Relaxed structures: Ga3Al2P4Sb

In Ga3Al2P4Sb, every P atom was replaced by N or As. Each began in the structure of Ga3Al2P4Sb, and the atoms and the lattice relaxed within its symmetry.

Ga3Al2P4Sb (R3m), relaxed in r2SCANh:
{"group": "R3m", "cell": {"a": 3.951, "c": 48.468}, "sites": [["Al", "3a", 0, 0, 0.3978], ["Al", "3a", 0, 0, 0], ["Ga", "3a", 0, 0, 0.2048], ["Ga", "3a", 0, 0, 0.6023], ["Ga", "3a", 0, 0, 0.7949], ["P", "3a", 0, 0, 0.3488], ["P", "3a", 0, 0, 0.5535], ["P", "3a", 0, 0, 0.7464], ["P", "3a", 0, 0, 0.9511], ["Sb", "3a", 0, 0, 0.1505]]}

Ga3Al2N4Sb (R3m), unstable to distortion according to a learned potential, relaxed in PBEsol:
{"group": "R3m", "cell": {"a": 3.134, "c": 48.546}, "sites": [["Al", "3a", 0, 0, 0.3822], ["Al", "3a", 0, 0, 0.9972], ["Ga", "3a", 0, 0, 0.2233], ["Ga", "3a", 0, 0, 0.611], ["Ga", "3a", 0, 0, 0.7689], ["N", "3a", 0, 0, 0.343], ["N", "3a", 0, 0, 0.5709], ["N", "3a", 0, 0, 0.7277], ["N", "3a", 0, 0, 0.9582], ["Sb", "3a", 0, 0, 0.1675]]}

Ga3Al2N4Sb (R3m), unstable to distortion according to a learned potential, relaxed in HSE06:
{"group": "R3m", "cell": {"a": 3.13, "c": 49.057}, "sites": [["Al", "3a", 0, 0, 0.3813], ["Al", "3a", 0, 0, 0.9969], ["Ga", "3a", 0, 0, 0.2243], ["Ga", "3a", 0, 0, 0.6114], ["Ga", "3a", 0, 0, 0.7674], ["N", "3a", 0, 0, 0.3427], ["N", "3a", 0, 0, 0.5717], ["N", "3a", 0, 0, 0.7267], ["N", "3a", 0, 0, 0.9585], ["Sb", "3a", 0, 0, 0.1691]]}

Ga3Al2As4Sb (R3m), relaxed in r2SCAN:
{"group": "R3m", "cell": {"a": 4.078, "c": 49.94}, "sites": [["Al", "3a", 0, 0, 0.6014], ["Al", "3a", 0, 0, 0.9999], ["As", "3a", 0, 0, 0.0492], ["As", "3a", 0, 0, 0.2525], ["As", "3a", 0, 0, 0.4477], ["As", "3a", 0, 0, 0.6508], ["Ga", "3a", 0, 0, 0.2034], ["Ga", "3a", 0, 0, 0.3985], ["Ga", "3a", 0, 0, 0.7969], ["Sb", "3a", 0, 0, 0.8498]]}

Ga3Al2As4Sb (R3m), relaxed in PBEsol:
{"group": "R3m", "cell": {"a": 4.073, "c": 49.864}, "sites": [["Al", "3a", 0, 0, 0], ["Al", "3a", 0, 0, 0.3986], ["As", "3a", 0, 0, 0.3492], ["As", "3a", 0, 0, 0.5523], ["As", "3a", 0, 0, 0.7476], ["As", "3a", 0, 0, 0.9507], ["Ga", "3a", 0, 0, 0.2032], ["Ga", "3a", 0, 0, 0.6015], ["Ga", "3a", 0, 0, 0.7966], ["Sb", "3a", 0, 0, 0.1503]]}

Ga3Al2As4Sb (R3m), relaxed in r2SCANh:
{"group": "R3m", "cell": {"a": 4.069, "c": 49.848}, "sites": [["Al", "3a", 0, 0, 0.0001], ["Al", "3a", 0, 0, 0.3986], ["As", "3a", 0, 0, 0.3492], ["As", "3a", 0, 0, 0.5523], ["As", "3a", 0, 0, 0.7476], ["As", "3a", 0, 0, 0.9508], ["Ga", "3a", 0, 0, 0.2031], ["Ga", "3a", 0, 0, 0.6015], ["Ga", "3a", 0, 0, 0.7966], ["Sb", "3a", 0, 0, 0.1502]]}

Ga3Al2As4Sb (R3m), relaxed in HSE06:
{"group": "R3m", "cell": {"a": 4.084, "c": 50.019}, "sites": [["Al", "3a", 0, 0, 0.6015], ["Al", "3a", 0, 0, 0.9999], ["As", "3a", 0, 0, 0.0491], ["As", "3a", 0, 0, 0.2525], ["As", "3a", 0, 0, 0.4477], ["As", "3a", 0, 0, 0.6508], ["Ga", "3a", 0, 0, 0.2034], ["Ga", "3a", 0, 0, 0.3984], ["Ga", "3a", 0, 0, 0.7969], ["Sb", "3a", 0, 0, 0.8498]]}

Ga3Al2As4Sb (R3m), held on the lattice of Ga3Al2P4Sb, relaxed in r2SCAN:
{"group": "R3m", "cell": {"a": 3.957, "c": 48.54}, "sites": [["Al", "3a", 0, 0, 0.0001], ["Al", "3a", 0, 0, 0.3985], ["As", "3a", 0, 0, 0.3491], ["As", "3a", 0, 0, 0.5524], ["As", "3a", 0, 0, 0.7474], ["As", "3a", 0, 0, 0.9507], ["Ga", "3a", 0, 0, 0.2033], ["Ga", "3a", 0, 0, 0.6016], ["Ga", "3a", 0, 0, 0.7964], ["Sb", "3a", 0, 0, 0.1505]]}

Ga3Al2As4Sb (R3m), held on the lattice of Ga3Al2P4Sb, relaxed in PBEsol:
{"group": "R3m", "cell": {"a": 3.946, "c": 48.434}, "sites": [["Al", "3a", 0, 0, 0.6015], ["Al", "3a", 0, 0, 0], ["As", "3a", 0, 0, 0.0493], ["As", "3a", 0, 0, 0.2526], ["As", "3a", 0, 0, 0.4476], ["As", "3a", 0, 0, 0.6509], ["Ga", "3a", 0, 0, 0.2036], ["Ga", "3a", 0, 0, 0.3984], ["Ga", "3a", 0, 0, 0.7967], ["Sb", "3a", 0, 0, 0.8494]]}

Ga3Al2As4Sb (R3m), held on the lattice of Ga3Al2P4Sb, relaxed in HSE06:
{"group": "R3m", "cell": {"a": 3.96, "c": 48.588}, "sites": [["Al", "3a", 0, 0, 0.0001], ["Al", "3a", 0, 0, 0.3985], ["As", "3a", 0, 0, 0.3491], ["As", "3a", 0, 0, 0.5524], ["As", "3a", 0, 0, 0.7473], ["As", "3a", 0, 0, 0.9508], ["Ga", "3a", 0, 0, 0.2033], ["Ga", "3a", 0, 0, 0.6017], ["Ga", "3a", 0, 0, 0.7964], ["Sb", "3a", 0, 0, 0.1505]]}
